Relaxed structures: V2O2Te

Hydrostatic pressure was applied to V2O2Te. The atoms and the lattice relaxed at each pressure.

V2O2Te (I41md), at 5 GPa, spin-polarized, relaxed in PBEsol (VASP):
{"group": "I4_1md", "cell": {"a": 5.513, "c": 8.91}, "sites": [["O", "8b", 0, 0.2777, 0.8937], ["Te", "4a", 0, 0, 0.1834], ["V", "8b", 0, 0.2551, 0.6854]]}

V2O2Te (I41md), at 10 GPa, spin-polarized, relaxed in PBEsol (VASP):
{"group": "I4_1md", "cell": {"a": 5.397, "c": 8.792}, "sites": [["O", "8b", 0, 0.2693, 0.8973], ["Te", "4a", 0, 0, 0.1779], ["V", "8b", 0, 0.2589, 0.6846]]}

V2O2Te (I41md), at 15 GPa, spin-polarized, relaxed in PBEsol (VASP):
{"group": "I4_1md", "cell": {"a": 5.312, "c": 8.61}, "sites": [["O", "8b", 0, 0.2572, 0.9028], ["Te", "4a", 0, 0, 0.1726], ["V", "8b", 0, 0.2576, 0.6817]]}
